Relaxed structures from a DFT study of interstitial W in BN (P63/mmc)

They can include metastable forms and reference structures, such as a clean host or a free molecule. Learned potentials proposed many of the starting structures, and made any amorphous part.

A periodic cell (B48N48W, charge +1, net moment 1 μB), relaxed in HSE06:
97
Lattice="3.7508 -6.4965 6.5286 -7.5016 0 6.5286 -5.001 -8.662 0" pbc="T T T"
W -5.001 -8.662 0.012
B -1.248 -5.058 1.636
N -6.249 -7.945 1.74
N -3.751 -7.945 1.743
B -2.476 -7.209 1.672
N -5.002 -5.752 1.735
N -2.502 -5.776 1.656
B -3.752 -5.045 1.688
N -3.755 -3.61 1.668
N -1.253 -3.612 1.654
B -2.511 -2.894 1.686
B 0.001 -2.916 1.667
N -2.524 -1.458 1.734
N 0.002 -1.446 1.741
B -3.712 -9.409 1.764
B -5 -7.181 1.766
B -1.285 -0.746 1.763
N 1.22 -5.034 4.813
B -3.765 -12.26 4.875
N -5.009 -11.541 4.909
N -2.504 -11.548 4.904
B -7.502 -10.105 4.926
B -5.004 -10.101 4.937
B -2.501 -10.101 4.929
N -8.755 -9.381 4.903
N -6.253 -9.382 4.935
N -3.75 -9.383 4.938
N -1.249 -9.383 4.93
B -8.739 -7.935 4.871
B -6.247 -7.94 4.931
B -3.749 -7.94 4.942
B -1.254 -7.94 4.922
N -7.494 -7.218 4.899
N -4.997 -7.22 4.934
N -2.5 -7.218 4.926
N -0.001 -7.216 4.895
B -7.497 -5.776 4.891
B -4.998 -5.778 4.925
B -2.506 -5.774 4.923
B -0.018 -5.768 4.869
N -6.247 -5.059 4.903
N -3.752 -5.051 4.926
N -1.26 -5.048 4.905
B -6.249 -3.623 4.868
B -3.75 -3.61 4.92
B -1.257 -3.605 4.915
N -5.004 -2.886 4.897
N -2.505 -2.884 4.928
B -4.984 -1.454 4.878
N -6.25 -12.275 8.146
N -5 -10.111 8.148
B -3.755 -9.383 8.149
N -6.253 -7.942 8.149
N -3.756 -7.941 8.14
B -5.004 -7.22 8.133
B -2.507 -7.22 8.143
N -7.503 -5.778 8.144
N -5.003 -5.777 8.136
N -2.498 -5.778 8.139
B -6.252 -5.058 8.145
B -3.749 -5.062 8.137
B -1.251 -5.054 8.148
B -3.772 -13.705 8.195
N -3.748 -12.273 8.177
B -7.498 -11.554 8.159
B -5.003 -11.552 8.154
B -2.501 -11.538 8.207
N -7.491 -10.111 8.17
N -2.506 -10.102 8.171
B -8.736 -9.396 8.206
B -6.245 -9.386 8.151
B -1.256 -9.385 8.183
N -8.751 -7.948 8.179
N -1.26 -7.943 8.175
B -7.499 -7.221 8.152
B -0.014 -7.227 8.203
N 0.001 -5.781 8.171
N -6.248 -3.611 8.17
N -3.744 -3.621 8.165
B -4.987 -2.899 8.2
N -9.976 -10.124 8.262
B -7.466 -14.413 11.312
N -8.755 -13.718 11.333
N -6.227 -13.701 11.34
N -3.751 -9.412 11.339
B -3.753 -7.983 11.309
N -4.999 -7.213 11.331
N -2.508 -7.215 11.333
B -5.044 -5.749 11.312
B -6.243 -12.265 11.388
B -8.755 -12.247 11.407
N -4.997 -11.551 11.406
N -7.502 -11.55 11.42
B -7.504 -10.104 11.438
B -5.002 -10.116 11.387
N -6.251 -9.383 11.418
B -6.273 -7.95 11.402

A periodic cell (B48N48W), relaxed in HSE06:
97
Lattice="3.7508 -6.4965 6.5286 -7.5016 0 6.5286 -5.001 -8.662 0" pbc="T T T"
N -2.502 -5.775 1.645
B -1.252 -5.051 1.62
N -1.252 -3.606 1.643
B -3.718 -9.402 1.745
B -5 -7.183 1.747
B -2.491 -7.213 1.668
N -5.002 -5.742 1.737
B -3.753 -5.043 1.682
N -3.757 -3.605 1.659
B -2.511 -2.888 1.681
B 0.001 -2.896 1.664
N -2.528 -1.457 1.737
B -1.28 -0.738 1.747
N -6.247 -7.941 1.779
N -3.753 -7.942 1.78
N 0.001 -1.439 1.782
N 1.218 -5.033 4.789
B -3.765 -12.263 4.861
N -2.504 -11.55 4.897
N -5.011 -11.541 4.905
B -7.506 -10.103 4.924
B -5.005 -10.1 4.935
B -2.501 -10.105 4.928
N -8.756 -9.379 4.896
N -6.255 -9.382 4.944
N -3.75 -9.385 4.947
N -1.249 -9.384 4.929
B -8.744 -7.933 4.858
B -6.246 -7.94 4.928
B -3.75 -7.942 4.94
B -1.251 -7.94 4.918
N -7.493 -7.219 4.894
N -4.997 -7.219 4.94
N -2.5 -7.218 4.923
N -0.001 -7.215 4.884
B -7.497 -5.777 4.881
B -4.999 -5.778 4.92
B -2.505 -5.774 4.915
B -0.013 -5.766 4.853
N -6.247 -5.06 4.895
N -3.752 -5.051 4.919
N -1.261 -5.047 4.893
B -6.252 -3.62 4.852
B -3.754 -3.608 4.912
B -1.258 -3.604 4.907
N -5.005 -2.885 4.886
N -2.507 -2.883 4.924
B -4.995 -1.447 4.861
W -1.253 -15.151 6.529
N -6.246 -12.273 8.13
B -7.495 -11.552 8.147
B -4.998 -11.549 8.142
N -5 -10.105 8.134
B -6.248 -9.384 8.138
B -3.753 -9.38 8.134
N -6.252 -7.939 8.13
N -3.755 -7.938 8.114
B -7.5 -7.217 8.135
B -5.003 -7.215 8.114
B -2.506 -7.217 8.126
N -7.504 -5.773 8.124
N -5.002 -5.773 8.107
N -2.5 -5.775 8.11
B -6.252 -5.052 8.125
B -3.749 -5.055 8.118
B -1.249 -5.054 8.13
N -3.743 -3.614 8.149
B -3.758 -13.71 8.194
N -3.748 -12.272 8.168
B -2.5 -11.537 8.201
N -7.492 -10.109 8.16
N -2.505 -10.098 8.158
B -8.74 -9.39 8.2
B -1.256 -9.379 8.172
N -8.751 -7.941 8.168
N -1.26 -7.938 8.16
B -0.009 -7.223 8.197
N 0.002 -5.776 8.159
N -6.25 -3.607 8.156
B -4.99 -2.893 8.191
N -9.971 -10.123 8.263
B -7.474 -14.418 11.308
N -8.755 -13.716 11.272
N -6.226 -13.7 11.318
N -3.75 -9.414 11.316
B -3.752 -7.973 11.307
N -5 -7.215 11.272
N -2.506 -7.215 11.274
B -5.035 -5.755 11.308
B -8.754 -12.26 11.39
B -6.242 -12.269 11.373
N -7.501 -11.551 11.411
N -4.996 -11.551 11.395
B -7.501 -10.106 11.433
B -4.997 -10.114 11.372
N -6.249 -9.384 11.409
B -6.262 -7.945 11.385

A periodic cell (B48N48W, charge -1, net moment 1 μB), relaxed in HSE06:
97
Lattice="3.7508 -6.4965 6.5286 -7.5016 0 6.5286 -5.001 -8.662 0" pbc="T T T"
N -4.945 -5.779 1.489
N -6.226 -7.921 1.612
B -4.965 -7.207 1.583
B -3.718 -5.046 1.594
N -3.727 -3.597 1.64
B -3.726 -9.368 1.688
N -3.717 -7.928 1.656
B -2.47 -7.203 1.662
N -2.466 -5.76 1.654
B -1.221 -5.033 1.687
N -1.23 -3.592 1.705
B -2.478 -2.87 1.68
B 0.019 -2.864 1.677
N -2.48 -1.425 1.684
N 0.021 -1.418 1.717
B -1.228 -0.7 1.68
B -3.76 -12.236 4.848
N -5.013 -11.52 4.845
N -2.507 -11.514 4.836
B -7.513 -10.077 4.925
B -5.011 -10.079 4.868
B -2.513 -10.071 4.856
N -6.259 -9.361 4.914
N -3.764 -9.35 4.856
N -1.265 -9.347 4.878
B -3.767 -7.906 4.88
B -1.266 -7.904 4.885
N -5.019 -7.187 4.918
N -2.517 -7.182 4.87
N -0.02 -7.176 4.909
B -5.023 -5.741 4.936
B -2.524 -5.738 4.873
B -0.016 -5.736 4.882
N -3.774 -5.017 4.89
N -1.269 -5.019 4.865
N 1.237 -5.015 4.872
B -3.776 -3.566 4.922
B -1.266 -3.576 4.87
N -2.514 -2.856 4.898
N -8.761 -9.356 4.959
B -8.759 -7.918 4.988
B -6.266 -7.92 4.967
B -6.299 -3.532 4.983
N -5.004 -2.839 4.986
B -5.013 -1.409 4.995
N -7.511 -7.22 5.064
B -7.511 -5.775 5.092
N -6.273 -5.016 5.087
N -7.517 -2.797 5.389
N -3.727 -12.27 7.87
N -6.262 -12.272 7.986
B -5.005 -11.557 7.963
B -2.451 -11.558 7.986
N -4.978 -10.105 8.008
N -2.479 -10.105 8.019
B -3.73 -13.707 8.063
B -7.489 -11.541 8.092
N -7.477 -10.093 8.147
B -6.229 -9.371 8.145
N -3.73 -7.892 8.138
N -2.485 -5.756 8.133
N 0.016 -5.761 8.114
B -1.24 -5.04 8.075
N -9.978 -10.088 8.207
B -8.726 -9.37 8.191
B -1.225 -9.373 8.151
B -3.73 -9.342 8.198
N -8.723 -7.927 8.21
N -6.223 -7.928 8.199
N -1.234 -7.93 8.178
B -7.472 -7.204 8.214
B -4.972 -7.193 8.175
B -2.487 -7.196 8.152
B 0.017 -7.204 8.177
N -7.475 -5.759 8.229
N -4.985 -5.75 8.186
B -6.23 -5.028 8.214
B -3.734 -5.034 8.153
N -6.233 -3.587 8.227
N -3.739 -3.592 8.15
B -4.984 -2.87 8.193
W -3.741 -10.92 9.758
N -8.762 -13.675 11.432
B -8.754 -12.233 11.393
N -7.503 -11.507 11.401
B -7.502 -10.056 11.429
B -7.508 -14.398 11.477
N -6.254 -13.676 11.466
B -6.255 -12.232 11.456
B -4.979 -10.029 11.507
N -6.271 -9.33 11.494
B -6.268 -7.899 11.498
N -5.019 -7.17 11.549
B -5.013 -5.739 11.454
N -4.999 -11.512 11.598
N -2.508 -7.169 11.563
B -3.763 -7.891 11.694

A periodic cell (B48N48W, charge +4, net moment 2 μB), relaxed in HSE06:
97
Lattice="3.7508 -6.4965 6.5286 -7.5016 0 6.5286 -5.001 -8.662 0" pbc="T T T"
W -0.369 -0.205 0.281
B -2.476 -7.209 1.564
N -2.503 -5.781 1.587
B -1.241 -5.067 1.606
N -3.724 -3.587 1.635
N -3.794 -7.966 1.655
B -3.729 -5.027 1.664
N -1.239 -3.615 1.687
B -2.475 -2.884 1.688
N -4.989 -5.74 1.788
B 0.011 -2.937 1.775
N -2.427 -1.401 1.773
B -3.674 -9.417 1.954
N -6.229 -7.933 1.952
B -4.986 -7.132 1.955
N 0.012 -1.431 1.953
B -6.284 -9.401 2.512
N -6.26 -9.381 4.25
B -4.973 -10.11 4.644
B -6.247 -7.904 4.642
B -7.527 -10.123 4.663
N -4.997 -11.529 4.765
N -8.747 -9.385 4.843
N -3.751 -9.378 4.765
B -8.741 -7.938 4.836
B -3.739 -7.929 4.81
N -7.493 -7.22 4.779
N -4.999 -7.217 4.757
B -0.013 -5.766 4.818
N -1.246 -5.042 4.84
N 1.245 -5.034 4.784
B -1.245 -3.606 4.792
N -2.493 -2.875 4.79
B -3.749 -12.245 4.851
B -2.492 -10.095 4.903
N -1.248 -9.377 4.927
B -1.255 -7.936 4.884
N -2.498 -7.212 4.859
N 0.004 -7.21 4.865
B -7.494 -5.768 4.856
B -4.992 -5.765 4.871
B -2.497 -5.766 4.873
N -6.243 -5.053 4.877
N -3.744 -5.047 4.899
B -6.234 -3.623 4.876
B -3.74 -3.611 4.893
N -4.995 -2.884 4.938
N -2.498 -11.543 4.957
B -4.97 -1.466 4.984
N -6.249 -12.269 8.144
B -7.5 -11.552 8.15
B -5.008 -11.54 8.146
N -7.498 -10.109 8.125
N -4.996 -10.104 8.106
B -6.247 -9.387 8.105
B -3.748 -9.379 8.125
N -8.762 -7.947 8.093
N -6.252 -7.945 8.094
N -3.743 -7.938 8.134
B -7.497 -7.224 8.089
B -5 -7.224 8.11
B -2.492 -7.214 8.136
N -7.502 -5.783 8.106
B -6.25 -5.069 8.146
B -3.749 -5.06 8.149
N -3.743 -12.263 8.217
B -2.503 -11.519 8.24
N -2.488 -10.092 8.161
B -8.729 -9.39 8.174
B -1.237 -9.37 8.16
N -1.223 -7.927 8.155
B 0.01 -7.198 8.22
N -5.001 -5.781 8.15
N -2.497 -5.776 8.161
N 0.006 -5.763 8.232
B -1.258 -5.043 8.169
N -6.248 -3.615 8.223
N -3.748 -3.618 8.182
B -4.985 -2.911 8.248
B -3.784 -13.679 8.307
N -9.979 -10.12 8.317
N -3.743 -9.397 11.319
B -3.728 -7.996 11.306
B -5.037 -5.726 11.313
N -6.247 -13.716 11.438
N -4.998 -11.551 11.413
B -5.005 -10.118 11.373
N -6.248 -9.385 11.415
B -6.296 -7.964 11.41
B -7.468 -14.42 11.479
B -6.246 -12.261 11.457
N -7.502 -11.552 11.52
B -7.509 -10.103 11.463
N -4.988 -7.21 11.459
N -8.765 -13.739 11.636
B -8.753 -12.234 11.573
N -2.523 -7.221 11.609

A periodic cell (B48N48W, charge -2, net moment 2 μB), relaxed in HSE06:
97
Lattice="3.7508 -6.4965 6.5286 -7.5016 0 6.5286 -5.001 -8.662 0" pbc="T T T"
N -1.254 -3.612 1.646
B -2.507 -2.881 1.648
N -2.52 -1.455 1.638
B -3.73 -9.384 1.727
N -2.507 -5.773 1.743
B -1.26 -5.056 1.655
N -3.755 -3.602 1.682
B 0.001 -2.885 1.67
B -1.261 -0.711 1.66
B -2.514 -7.226 1.763
B -3.762 -5.039 1.807
N 0.003 -1.45 1.791
B -5.005 -7.175 1.87
N -6.27 -7.942 1.999
N -3.738 -7.946 2.02
N -5.005 -5.711 1.977
B -5.006 -1.446 4.721
N -8.752 -9.378 4.815
B -8.744 -7.927 4.812
N -0.007 -7.22 4.819
B -0.009 -5.767 4.819
N 1.211 -5.038 4.758
N -5.001 -2.89 4.833
B -3.763 -12.276 4.865
N -2.507 -11.558 4.934
N -5.013 -11.542 4.909
B -7.508 -10.095 4.891
B -5.006 -10.101 4.94
N -6.254 -9.378 4.949
N -1.253 -9.39 4.929
B -6.247 -7.934 4.938
B -1.248 -7.944 4.906
N -7.491 -7.211 4.915
B -7.498 -5.771 4.914
B -2.505 -5.772 4.933
N -6.248 -5.05 4.942
N -1.264 -5.046 4.89
B -6.254 -3.61 4.85
B -3.755 -3.604 4.9
B -1.258 -3.602 4.901
N -2.507 -2.879 4.904
B -2.504 -10.119 4.951
N -3.752 -9.384 4.975
B -3.749 -7.941 4.962
N -4.996 -7.214 4.985
N -2.5 -7.216 4.953
B -5.001 -5.772 4.954
N -3.752 -5.048 4.951
W -1.199 -14.806 6.602
N -6.245 -12.282 8.127
B -7.494 -11.563 8.132
N -7.493 -10.119 8.139
N -5 -10.112 8.136
B -6.251 -9.394 8.119
B -3.752 -9.384 8.134
N -6.258 -7.95 8.096
N -3.757 -7.944 8.087
N -1.257 -7.943 8.108
B -7.512 -7.23 8.129
B -5.007 -7.225 8.104
B -2.503 -7.225 8.107
B 0 -7.229 8.139
N -7.507 -5.784 8.133
N -5.004 -5.782 8.091
N -2.498 -5.783 8.083
N 0.005 -5.783 8.149
B -6.254 -5.058 8.13
B -3.748 -5.066 8.109
B -1.242 -5.066 8.122
N -3.741 -3.625 8.127
B -4.992 -11.559 8.171
N -9.974 -10.13 8.229
N -2.506 -10.095 8.195
B -8.748 -9.401 8.183
B -1.252 -9.381 8.169
N -8.758 -7.952 8.179
N -6.247 -3.616 8.157
B -4.989 -2.895 8.173
B -3.742 -13.722 8.288
N -3.748 -12.269 8.267
B -2.495 -11.534 8.33
N -2.491 -7.25 11.049
N -5.02 -7.252 11.055
N -8.754 -13.724 11.162
N -6.214 -13.698 11.25
B -3.754 -7.952 11.182
B -6.252 -7.95 11.245
B -7.476 -14.451 11.293
N -6.256 -9.395 11.344
N -3.751 -9.399 11.303
B -5.028 -5.795 11.34
B -8.754 -12.306 11.443
B -6.243 -12.277 11.361
N -7.5 -11.559 11.427
N -4.994 -11.547 11.409
B -7.502 -10.122 11.421
B -5 -10.109 11.358

A periodic cell (B48N48W, charge +4, net moment 4 μB), relaxed in HSE06:
97
Lattice="3.7508 -6.4965 6.5286 -7.5016 0 6.5286 -5.001 -8.662 0" pbc="T T T"
B -1.245 -5.055 1.625
N -6.235 -7.951 1.734
N -3.768 -7.95 1.736
B -2.471 -7.2 1.672
N -2.503 -5.776 1.657
B -3.744 -5.041 1.717
N -3.752 -3.609 1.691
N -1.25 -3.607 1.654
B -2.507 -2.9 1.716
B -0.001 -2.92 1.664
N 0 -1.423 1.731
N -5.003 -5.758 1.803
N -2.517 -1.452 1.803
B -3.699 -9.413 1.906
B -5.002 -7.16 1.911
B -1.302 -0.752 1.91
N 1.232 -5.041 4.73
B -3.759 -12.256 4.836
B -8.737 -7.94 4.821
B -0.019 -5.774 4.827
B -6.243 -3.621 4.821
N -2.502 -11.55 4.89
N -5.005 -11.546 4.885
B -7.5 -10.109 4.908
B -5.003 -10.105 4.924
B -2.5 -10.101 4.928
N -8.755 -9.382 4.875
N -6.253 -9.381 4.902
N -3.753 -9.384 4.918
N -1.251 -9.384 4.936
B -6.251 -7.936 4.913
B -3.75 -7.939 4.938
B -1.256 -7.943 4.92
N -7.499 -7.217 4.862
N -5 -7.22 4.911
N -2.501 -7.217 4.925
N 0 -7.217 4.877
B -7.5 -5.773 4.854
B -5.002 -5.775 4.91
B -2.506 -5.773 4.916
N -6.25 -5.054 4.871
N -3.753 -5.052 4.92
N -1.255 -5.052 4.886
B -3.749 -3.612 4.909
B -1.254 -3.609 4.897
N -5.004 -2.884 4.877
N -2.503 -2.887 4.917
B -4.975 -1.459 4.855
W 3.751 -6.496 6.527
N -6.251 -12.27 8.137
B -5.004 -11.545 8.145
N -5 -10.105 8.134
B -6.247 -9.382 8.137
B -3.752 -9.382 8.145
N -6.252 -7.938 8.129
N -3.752 -7.937 8.143
B -7.497 -7.213 8.133
B -5.002 -7.218 8.116
B -2.501 -7.219 8.142
N -7.501 -5.773 8.117
N -5.001 -5.773 8.135
B -6.253 -5.055 8.126
B -3.751 -5.052 8.13
B -1.251 -5.048 8.147
B -3.779 -13.696 8.199
N -3.749 -12.272 8.178
B -7.498 -11.547 8.156
B -2.509 -11.534 8.233
N -7.497 -10.104 8.167
N -2.503 -10.102 8.183
B -8.733 -9.382 8.225
B -1.252 -9.384 8.2
N -8.753 -7.94 8.175
N -1.255 -7.94 8.192
B -0.017 -7.218 8.234
N -2.5 -5.774 8.152
N 0.003 -5.775 8.18
N -6.251 -3.605 8.163
N -3.747 -3.61 8.168
B -4.993 -2.901 8.217
N -9.985 -10.115 8.322
B -7.451 -14.405 11.145
B -3.751 -7.998 11.143
B -5.054 -5.743 11.147
N -8.753 -13.733 11.322
N -6.236 -13.704 11.252
B -6.246 -12.256 11.338
B -5.01 -10.116 11.337
N -3.75 -9.399 11.251
N -4.984 -7.206 11.317
N -2.519 -7.205 11.32
B -8.753 -12.236 11.389
N -7.504 -11.55 11.399
N -5.001 -11.548 11.363
B -7.507 -10.102 11.428
N -6.251 -9.38 11.396
B -6.281 -7.955 11.381

A periodic cell (B48N48W, charge +3, net moment 3 μB), relaxed in DD-RSH-CAM:
97
Lattice="3.7508 -6.4965 6.5286 -7.5016 0 6.5286 -5.001 -8.662 0" pbc="T T T"
W -4.998 -8.66 0.01
N -6.232 -7.948 1.737
N -3.762 -7.949 1.74
B -2.461 -7.2 1.69
N -2.496 -5.776 1.679
B -1.238 -5.056 1.654
B -3.737 -5.041 1.732
N -3.745 -3.609 1.7
N -1.245 -3.607 1.677
B -2.502 -2.9 1.731
B 0.006 -2.924 1.684
N 0.004 -1.424 1.737
N -4.997 -5.759 1.805
N -2.51 -1.45 1.805
B -3.694 -9.413 1.909
B -4.997 -7.159 1.914
B -1.297 -0.749 1.913
B -3.761 -12.254 4.846
B -8.735 -7.941 4.833
B -0.022 -5.774 4.842
N 1.234 -5.043 4.752
B -6.242 -3.623 4.834
N -5.003 -11.545 4.894
N -2.501 -11.549 4.89
B -7.497 -10.111 4.916
B -5.002 -10.104 4.923
B -2.502 -10.098 4.919
N -8.754 -9.383 4.886
N -6.252 -9.382 4.901
N -3.751 -9.382 4.907
N -1.251 -9.383 4.925
B -6.25 -7.939 4.915
B -3.75 -7.937 4.932
B -1.26 -7.941 4.919
N -7.5 -7.217 4.874
N -5.001 -7.218 4.906
N -2.502 -7.218 4.923
N -0.001 -7.217 4.885
B -7.5 -5.774 4.864
B -4.999 -5.773 4.917
B -2.505 -5.774 4.926
N -6.251 -5.053 4.883
N -3.752 -5.052 4.929
N -1.254 -5.052 4.9
B -3.744 -3.614 4.921
B -1.253 -3.609 4.911
N -5.002 -2.886 4.888
N -2.501 -2.886 4.927
B -4.969 -1.464 4.867
N -6.248 -12.269 8.146
N -4.997 -10.105 8.143
B -6.244 -9.383 8.148
B -4.998 -7.219 8.14
B -3.747 -5.053 8.149
B -3.781 -13.693 8.207
N -3.746 -12.271 8.185
B -7.496 -11.547 8.162
B -5.005 -11.542 8.152
B -2.507 -11.533 8.24
N -7.495 -10.104 8.174
N -2.497 -10.103 8.19
B -8.727 -9.383 8.233
B -3.75 -9.384 8.155
B -1.248 -9.383 8.209
N -8.748 -7.939 8.192
N -6.246 -7.939 8.15
N -3.748 -7.939 8.165
N -1.249 -7.939 8.198
B -7.489 -7.216 8.157
B -2.499 -7.217 8.156
B -0.014 -7.215 8.24
N -7.497 -5.774 8.15
N -4.998 -5.774 8.165
N -2.497 -5.774 8.169
N 0.005 -5.774 8.186
B -6.247 -5.059 8.155
B -1.252 -5.045 8.155
N -6.248 -3.607 8.186
N -3.747 -3.611 8.179
B -4.988 -2.902 8.229
N -9.983 -10.113 8.324
B -7.452 -14.407 11.164
B -3.752 -7.998 11.163
B -5.056 -5.743 11.168
N -8.753 -13.732 11.339
N -6.239 -13.707 11.269
B -6.247 -12.256 11.344
B -5.012 -10.116 11.344
N -3.752 -9.398 11.27
N -4.987 -7.208 11.337
N -2.517 -7.208 11.339
B -8.755 -12.233 11.392
N -7.504 -11.549 11.399
N -5.003 -11.548 11.374
B -7.51 -10.1 11.423
N -6.252 -9.381 11.398
B -6.287 -7.956 11.387

A periodic cell (B48N48W, charge +2, net moment 2 μB), relaxed in DD-RSH-CAM:
97
Lattice="3.7508 -6.4965 6.5286 -7.5016 0 6.5286 -5.001 -8.662 0" pbc="T T T"
W -4.999 -8.659 0.013
B -1.244 -5.058 1.645
B -2.471 -7.207 1.682
N -2.5 -5.779 1.671
B -3.745 -5.046 1.716
N -3.753 -3.614 1.682
N -1.249 -3.61 1.664
B -2.509 -2.898 1.7
B 0.003 -2.921 1.684
N -6.239 -7.942 1.771
N -3.759 -7.95 1.751
N -5.001 -5.759 1.793
N -2.523 -1.459 1.752
N 0.008 -1.436 1.765
B -1.292 -0.748 1.796
B -3.705 -9.418 1.887
B -5.005 -7.17 1.885
B -3.763 -12.256 4.845
B -0.019 -5.772 4.843
N 1.229 -5.04 4.754
B -6.244 -3.622 4.837
N -5.005 -11.544 4.898
N -2.503 -11.549 4.885
B -7.499 -10.108 4.923
B -5.004 -10.102 4.934
B -2.502 -10.099 4.923
N -8.755 -9.382 4.895
N -6.252 -9.382 4.93
N -3.751 -9.382 4.925
N -1.251 -9.383 4.927
B -8.738 -7.936 4.861
B -6.249 -7.94 4.931
B -3.75 -7.938 4.942
B -1.257 -7.941 4.919
N -7.496 -7.216 4.894
N -4.999 -7.218 4.927
N -2.501 -7.218 4.925
N -0.001 -7.217 4.883
B -7.499 -5.774 4.881
B -4.998 -5.775 4.923
B -2.504 -5.774 4.923
N -6.249 -5.054 4.891
N -3.751 -5.052 4.927
N -1.255 -5.051 4.897
B -3.746 -3.613 4.914
B -1.255 -3.607 4.908
N -5.002 -2.886 4.878
N -2.502 -2.885 4.925
B -4.976 -1.46 4.86
N -6.251 -12.274 8.149
N -5.002 -10.109 8.147
N -6.252 -7.943 8.148
N -3.754 -7.943 8.146
B -5.003 -7.222 8.131
B -2.505 -7.221 8.142
N -7.502 -5.778 8.148
N -5.002 -5.778 8.149
N -2.5 -5.778 8.143
B -3.749 -5.059 8.14
B -3.778 -13.701 8.214
N -3.75 -12.274 8.195
B -7.499 -11.553 8.165
B -5.006 -11.548 8.159
B -2.508 -11.539 8.237
N -7.497 -10.11 8.177
N -2.504 -10.107 8.183
B -8.734 -9.389 8.231
B -6.248 -9.387 8.15
B -3.754 -9.386 8.15
B -1.254 -9.386 8.193
N -8.751 -7.945 8.192
N -1.257 -7.944 8.18
B -7.496 -7.22 8.156
B -0.015 -7.225 8.213
N 0.002 -5.779 8.179
B -6.251 -5.061 8.151
B -1.254 -5.052 8.151
N -6.25 -3.612 8.19
N -3.748 -3.617 8.176
B -4.99 -2.904 8.229
N -9.983 -10.12 8.321
B -3.747 -7.992 11.19
B -5.049 -5.742 11.187
B -7.46 -14.412 11.279
N -8.761 -13.726 11.309
N -6.229 -13.701 11.323
N -3.752 -9.403 11.282
N -4.992 -7.21 11.324
N -2.515 -7.218 11.302
B -6.244 -12.262 11.375
B -8.756 -12.241 11.39
N -7.504 -11.55 11.411
N -5 -11.547 11.392
B -7.508 -10.103 11.43
B -5.008 -10.115 11.359
N -6.253 -9.381 11.404
B -6.28 -7.953 11.392

A periodic cell (B48N48W, charge +1, net moment 1 μB), relaxed in DD-RSH-CAM:
97
Lattice="3.7508 -6.4965 6.5286 -7.5016 0 6.5286 -5.001 -8.662 0" pbc="T T T"
W -5.001 -8.665 0.008
B -1.248 -5.058 1.645
B -2.48 -7.212 1.678
N -2.501 -5.779 1.664
N -5.002 -5.749 1.738
B -3.75 -5.046 1.692
N -3.755 -3.61 1.673
N -1.25 -3.612 1.662
B -2.509 -2.896 1.691
B 0.001 -2.913 1.674
N -2.526 -1.46 1.738
B -3.71 -9.41 1.771
N -6.246 -7.945 1.752
N -3.755 -7.947 1.754
B -5.001 -7.178 1.774
N 0.001 -1.442 1.752
B -1.288 -0.747 1.771
N 1.222 -5.035 4.811
B -3.764 -12.26 4.872
N -5.008 -11.542 4.905
N -2.503 -11.548 4.897
B -7.5 -10.106 4.92
B -5.004 -10.101 4.932
B -2.502 -10.101 4.922
N -8.753 -9.382 4.896
N -6.253 -9.382 4.929
N -3.751 -9.383 4.931
N -1.251 -9.383 4.922
B -8.74 -7.935 4.867
B -6.247 -7.939 4.927
B -3.75 -7.94 4.937
B -1.255 -7.94 4.916
N -7.495 -7.218 4.895
N -4.998 -7.22 4.93
N -2.501 -7.218 4.922
N -0.002 -7.215 4.89
B -7.498 -5.776 4.888
B -4.999 -5.777 4.921
B -2.506 -5.773 4.92
B -0.016 -5.767 4.868
N -6.248 -5.058 4.899
N -3.753 -5.052 4.923
N -1.259 -5.049 4.903
B -6.25 -3.622 4.865
B -3.75 -3.611 4.915
B -1.256 -3.606 4.912
N -5.003 -2.887 4.891
N -2.505 -2.885 4.923
B -4.982 -1.455 4.873
N -3.755 -7.941 8.144
B -5.003 -7.22 8.137
B -2.506 -7.221 8.147
N -5.002 -5.777 8.143
N -2.5 -5.779 8.145
B -3.749 -5.059 8.142
B -3.77 -13.706 8.201
N -6.248 -12.276 8.151
N -3.75 -12.274 8.183
B -7.496 -11.555 8.162
B -5.003 -11.549 8.159
B -2.503 -11.538 8.209
N -7.494 -10.112 8.171
N -5 -10.108 8.152
N -2.504 -10.102 8.175
B -8.737 -9.393 8.207
B -6.247 -9.387 8.154
B -3.753 -9.383 8.153
B -1.255 -9.385 8.186
N -8.751 -7.945 8.184
N -6.252 -7.943 8.152
N -1.258 -7.942 8.179
B -7.498 -7.221 8.158
B -0.013 -7.225 8.207
N -7.503 -5.778 8.152
N 0.001 -5.778 8.178
B -6.251 -5.059 8.153
B -1.253 -5.055 8.154
N -6.25 -3.612 8.178
N -3.745 -3.618 8.169
B -4.989 -2.901 8.202
N -9.974 -10.125 8.263
B -7.466 -14.414 11.303
N -8.754 -13.718 11.323
N -6.228 -13.701 11.336
N -3.751 -9.41 11.336
B -3.752 -7.982 11.301
N -4.999 -7.214 11.321
N -2.506 -7.215 11.322
B -5.042 -5.75 11.304
B -6.243 -12.265 11.383
B -8.754 -12.247 11.401
N -4.999 -11.55 11.402
N -7.502 -11.549 11.412
B -7.505 -10.103 11.429
B -5.002 -10.115 11.383
N -6.252 -9.382 11.411
B -6.273 -7.949 11.396
